Relaxed structures: Ca5Si3

In Ca5Si3, one Si atom in 12 (8-fold site) was replaced by Al, Ni or Sn. All runs used one cell of 32 atoms, in which the atoms and the lattice relaxed.

Ca5Si3 (Fmmm), relaxed in PBEsol:
{"group": "Fmmm", "cell": {"a": 10.684, "b": 10.686, "c": 14.584}, "sites": [["Ca", "8e", 0.25, 0.25, 0], ["Ca", "16m", 0, 0.1792, 0.3591], ["Ca", "16n", 0.1792, 0, 0.1409], ["Si", "8f", 0.25, 0.25, 0.25], ["Si", "8g", 0.1129, 0, 0.5], ["Si", "8h", 0, 0.1129, 0]]}

Ca5Si3 (started in Fmmm), relaxed in r2SCAN:
{"group": "I4/mcm", "cell": {"a": 7.643, "c": 14.761}, "sites": [["Ca", "4c", 0, 0, 0], ["Ca", "16l", 0.1809, 0.3191, 0.1392], ["Si", "4a", 0, 0, 0.25], ["Si", "8h", 0.1121, 0.3879, 0.5]]}

Al substituting for Si (8-fold site) in Ca5Si3 (Fmmm), 1 in 12, relaxed in PBEsol:
{"group": "C222", "cell": {"a": 10.744, "b": 14.615, "c": 10.746}, "sites": [["Al", "2b", 0, 0.5, 0], ["Ca", "4g", 0, 0.2537, 0], ["Ca", "4h", 0, 0.2429, 0.5], ["Ca", "8l", 0.0698, 0.3897, 0.258], ["Ca", "8l", 0.0724, 0.1085, 0.2481], ["Ca", "8l", 0.2427, 0.1099, 0.9289], ["Ca", "8l", 0.2477, 0.3911, 0.572], ["Si", "2a", 0, 0, 0], ["Si", "2c", 0, 0.5, 0.5], ["Si", "2d", 0, 0, 0.5], ["Si", "4k", 0.25, 0.25, 0.1384], ["Si", "4k", 0.25, 0.25, 0.3633], ["Si", "8l", 0.1375, 0.2493, 0.7499]]}

Al substituting for Si (8-fold site) in Ca5Si3 (Fmmm), 1 in 12, relaxed in r2SCAN:
{"group": "C222", "cell": {"a": 10.858, "b": 14.814, "c": 10.859}, "sites": [["Al", "2b", 0, 0.5, 0], ["Ca", "4g", 0, 0.2547, 0], ["Ca", "4h", 0, 0.2419, 0.5], ["Ca", "8l", 0.0682, 0.3884, 0.2581], ["Ca", "8l", 0.071, 0.1099, 0.2476], ["Ca", "8l", 0.2426, 0.1112, 0.9304], ["Ca", "8l", 0.2472, 0.3897, 0.5708], ["Si", "2a", 0, 0, 0], ["Si", "2c", 0, 0.5, 0.5], ["Si", "2d", 0, 0, 0.5], ["Si", "4k", 0.25, 0.25, 0.1394], ["Si", "4k", 0.25, 0.25, 0.3624], ["Si", "8l", 0.1383, 0.249, 0.7498]]}

Ni substituting for Si (8-fold site) in Ca5Si3 (Fmmm), 1 in 12, relaxed in PBEsol:
{"group": "C222", "cell": {"a": 10.694, "b": 14.494, "c": 10.692}, "sites": [["Ca", "4g", 0, 0.2409, 0], ["Ca", "4h", 0, 0.2492, 0.5], ["Ca", "8l", 0.0701, 0.3915, 0.2498], ["Ca", "8l", 0.0737, 0.1072, 0.2519], ["Ca", "8l", 0.2467, 0.3927, 0.9289], ["Ca", "8l", 0.2493, 0.3917, 0.572], ["Ni", "2b", 0, 0.5, 0], ["Si", "2a", 0, 0, 0], ["Si", "2c", 0, 0.5, 0.5], ["Si", "2d", 0, 0, 0.5], ["Si", "4k", 0.25, 0.25, 0.1369], ["Si", "4k", 0.25, 0.25, 0.3628], ["Si", "8l", 0.1372, 0.2503, 0.7514]]}

Ni substituting for Si (8-fold site) in Ca5Si3 (Fmmm), 1 in 12, relaxed in r2SCAN:
{"group": "C222", "cell": {"a": 10.809, "b": 14.69, "c": 10.808}, "sites": [["Ca", "4g", 0, 0.2414, 0], ["Ca", "4h", 0, 0.2481, 0.5], ["Ca", "8l", 0.0689, 0.3905, 0.2511], ["Ca", "8l", 0.0731, 0.1081, 0.2516], ["Ca", "8l", 0.2478, 0.3917, 0.9301], ["Ca", "8l", 0.2488, 0.3907, 0.5715], ["Ni", "2b", 0, 0.5, 0], ["Si", "2a", 0, 0, 0], ["Si", "2c", 0, 0.5, 0.5], ["Si", "2d", 0, 0, 0.5], ["Si", "4k", 0.25, 0.25, 0.1381], ["Si", "4k", 0.25, 0.25, 0.3623], ["Si", "8l", 0.1381, 0.2504, 0.7516]]}

Sn substituting for Si (8-fold site) in Ca5Si3 (Fmmm), 1 in 12, relaxed in PBEsol:
{"group": "C222", "cell": {"a": 10.732, "b": 14.674, "c": 10.731}, "sites": [["Ca", "4g", 0, 0.2563, 0], ["Ca", "4h", 0, 0.2444, 0.5], ["Ca", "8l", 0.071, 0.1095, 0.248], ["Ca", "8l", 0.0711, 0.3888, 0.2576], ["Ca", "8l", 0.2422, 0.1115, 0.9294], ["Ca", "8l", 0.2483, 0.3908, 0.5715], ["Si", "2a", 0, 0, 0], ["Si", "2c", 0, 0.5, 0.5], ["Si", "2d", 0, 0, 0.5], ["Si", "4k", 0.25, 0.25, 0.1383], ["Si", "4k", 0.25, 0.25, 0.3641], ["Si", "8l", 0.1371, 0.2497, 0.7494], ["Sn", "2b", 0, 0.5, 0]]}

Sn substituting for Si (8-fold site) in Ca5Si3 (Fmmm), 1 in 12, relaxed in r2SCAN:
{"group": "C222", "cell": {"a": 10.852, "b": 14.852, "c": 10.852}, "sites": [["Ca", "4g", 0, 0.2569, 0], ["Ca", "4h", 0, 0.2439, 0.5], ["Ca", "8l", 0.0691, 0.1112, 0.2476], ["Ca", "8l", 0.07, 0.3876, 0.2572], ["Ca", "8l", 0.2425, 0.1126, 0.9304], ["Ca", "8l", 0.2479, 0.389, 0.5694], ["Si", "2a", 0, 0, 0], ["Si", "2c", 0, 0.5, 0.5], ["Si", "2d", 0, 0, 0.5], ["Si", "4k", 0.25, 0.25, 0.1387], ["Si", "4k", 0.25, 0.25, 0.3629], ["Si", "8l", 0.1379, 0.2497, 0.7493], ["Sn", "2b", 0, 0.5, 0]]}
